Relaxed structures: ZrO2

Biaxial strain was applied to ZrO2 in the (110) plane. Positive strain is tensile. The atoms and the rest of the lattice relaxed, so that the only stress is the imposed one.

ZrO2 (I41/amd), -1% biaxial strain in the (110) plane, relaxed in PBEsol (VASP):
{"group": "Fddd", "origin": 2, "cell": {"a": 5.602, "b": 5.731, "c": 10.554}, "sites": [["O", "16g", 0.125, 0.125, 0.4225], ["Zr", "8b", 0.125, 0.125, 0.625]]}

ZrO2 (I41/amd), -1% biaxial strain in the (110) plane, relaxed in LDA (CP2K):
{"group": "Fddd", "origin": 2, "cell": {"a": 5.551, "b": 5.681, "c": 10.494}, "sites": [["O", "16g", 0.125, 0.125, 0.4229], ["Zr", "8b", 0.125, 0.125, 0.625]]}

ZrO2 (I41/amd), -2% biaxial strain in the (110) plane, relaxed in PBEsol (VASP):
{"group": "Fddd", "origin": 2, "cell": {"a": 5.545, "b": 5.803, "c": 10.447}, "sites": [["O", "16g", 0.125, 0.125, 0.4214], ["Zr", "8b", 0.125, 0.125, 0.625]]}

ZrO2 (I41/amd), -2% biaxial strain in the (110) plane, relaxed in LDA (CP2K):
{"group": "Fddd", "origin": 2, "cell": {"a": 5.495, "b": 5.754, "c": 10.388}, "sites": [["O", "16g", 0.125, 0.125, 0.4218], ["Zr", "8b", 0.125, 0.125, 0.625]]}

ZrO2 (I41/amd), -3% biaxial strain in the (110) plane, relaxed in PBEsol (VASP):
{"group": "Fddd", "origin": 2, "cell": {"a": 5.489, "b": 5.875, "c": 10.341}, "sites": [["O", "16g", 0.125, 0.125, 0.4202], ["Zr", "8b", 0.125, 0.125, 0.625]]}

ZrO2 (I41/amd), -3% biaxial strain in the (110) plane, relaxed in LDA (our DFT code):
{"group": "Fddd", "origin": 2, "cell": {"a": 5.447, "b": 5.833, "c": 10.262}, "sites": [["O", "16g", 0.125, 0.125, 0.4201], ["Zr", "8b", 0.125, 0.125, 0.625]]}

ZrO2 (I41/amd), -3% biaxial strain in the (110) plane, relaxed in r2SCAN (our DFT code):
{"group": "Fddd", "origin": 2, "cell": {"a": 5.506, "b": 5.891, "c": 10.374}, "sites": [["O", "16g", 0.125, 0.125, 0.4203], ["Zr", "8b", 0.125, 0.125, 0.625]]}

ZrO2 (I41/amd), -3% biaxial strain in the (110) plane, other dimensions held, relaxed in PBEsol (VASP):
{"group": "Fddd", "origin": 2, "cell": {"a": 5.489, "b": 5.658, "c": 10.341}, "sites": [["O", "16g", 0.125, 0.125, 0.4209], ["Zr", "8b", 0.125, 0.125, 0.625]]}

ZrO2 (I41/amd), -3% biaxial strain in the (110) plane, other dimensions held, relaxed in LDA (CP2K):
{"group": "Fddd", "origin": 2, "cell": {"a": 5.439, "b": 5.607, "c": 10.282}, "sites": [["O", "16g", 0.125, 0.125, 0.4213], ["Zr", "8b", 0.125, 0.125, 0.625]]}
